Relaxed structures: LaAg2

In LaAg2, a fraction x of the Ag atoms was replaced by Li. Every composition used one cell of 6 atoms with 4 of these sites, and the atoms and the lattice relaxed.

LaAg2 (Fd-3m), relaxed in vdW-DF-C09 (SIESTA):
{"group": "Fd-3m", "origin": 2, "cell": {"a": 8.118}, "sites": [["Ag", "16d", 0, 0, 0.5], ["La", "8a", 0.125, 0.125, 0.125]]}

La2LiAg3 (R-3m), relaxed in vdW-DF-C09 (SIESTA):
{"group": "R-3m", "cell": {"a": 5.874, "c": 13.303}, "sites": [["Ag", "9d", 0, 0.5, 0.5], ["La", "6c", 0, 0, 0.3735], ["Li", "3a", 0, 0, 0]]}
